Crystal record: LiInB2C2 (Imm2)

LiInB2C2 was derived from LiAgB2C2 (Imm2; itself made from LiBC by substitution) by replacing Ag by In.

We optimised the atoms and lattice with plane-wave PBEsol in VASP, keeping the symmetry. For comparison we relaxed it with the machine-learned potential PET-OMAD-S.

Computing times, on virtual CPUs of a shared server
Method | k-points | One run
PBEsol (VASP) | 10×10×10 | 3.6 min on 4 CPUs
PET-OMAD-S | n/a | under 1 s on 1 CPU
One run is the wall time to compute the 12-atom cell from scratch, at fixed geometry with those k-points, plus any analysis of its bands, orbitals and charges, which differs between methods.

An atom moved by 1.1 Å as the cell relaxed, so its bonds may not be those that it was built with. The cell's proportions changed by 40% as it relaxed. A machine-learned potential finds that this structure, once disturbed, distorts and gains at least 33 meV per atom. The density of states is a broadened average over interpolated bands, and can be 20% or more from the value at the Fermi level itself. The formation energy's elemental references include diamond-cubic C.

data_LiInB2C2
_symmetry_space_group_name_H-M 'Imm2'
_symmetry_Int_Tables_number 44
_cell_length_a 2.781
_cell_length_b 21.616
_cell_length_c 4.651
_cell_angle_alpha 90
_cell_angle_beta 90
_cell_angle_gamma 90
loop_
_atom_site_label
_atom_site_fract_x
_atom_site_fract_y
_atom_site_fract_z
Li1 0 0.1782 0.0087
B1 0 0.5 0.348
B2 0 0.2461 0.6549
B3 0 0 0.3403
C1 0 0.2557 0.3164
C2 0 0 0.6818
C3 0.5 0 0.1833
In1 0 0.3976 0.9933

Property | Method and value
Formation energy (eV/atom) | PBEsol gives 0.040, PET-OMAD-S gives 0.020
Volume per atom (Å³) | PBEsol gives 11.65, PET-OMAD-S gives 11.73
Density of states within 0.4 eV of E_F (states/eV per atom) | PBEsol gives 0.17

It has no band gap in PBEsol, and the states at the Fermi level are mainly C p, B p and In s.

At 0 K, PET-OMAD-S finds it unstable, with imaginary vibration at the zone centre (down to 45i cm⁻¹). In PBEsol it is unstable against its elements.